Relaxed structures: MnPd4CuGa2

Hydrostatic pressure was applied to MnPd4CuGa2. The atoms and the lattice relaxed at each pressure.

MnPd4CuGa2 (P4/mmm), at 1.5 GPa, spin-polarized, relaxed in PBEsol (VASP):
{"group": "P4/mmm", "cell": {"a": 4.412, "c": 5.643}, "sites": [["Cu", "1d", 0.5, 0.5, 0.5], ["Ga", "1b", 0, 0, 0.5], ["Ga", "1c", 0.5, 0.5, 0], ["Mn", "1a", 0, 0, 0], ["Pd", "4i", 0, 0.5, 0.2504]]}

MnPd4CuGa2 (P4/mmm), at 3 GPa, spin-polarized, relaxed in PBEsol (VASP):
{"group": "P4/mmm", "cell": {"a": 4.399, "c": 5.629}, "sites": [["Cu", "1d", 0.5, 0.5, 0.5], ["Ga", "1b", 0, 0, 0.5], ["Ga", "1c", 0.5, 0.5, 0], ["Mn", "1a", 0, 0, 0], ["Pd", "4i", 0, 0.5, 0.2504]]}

MnPd4CuGa2 (P4/mmm), at 6 GPa, spin-polarized, relaxed in PBEsol (VASP):
{"group": "P4/mmm", "cell": {"a": 4.375, "c": 5.605}, "sites": [["Cu", "1d", 0.5, 0.5, 0.5], ["Ga", "1b", 0, 0, 0.5], ["Ga", "1c", 0.5, 0.5, 0], ["Mn", "1a", 0, 0, 0], ["Pd", "4i", 0, 0.5, 0.2504]]}
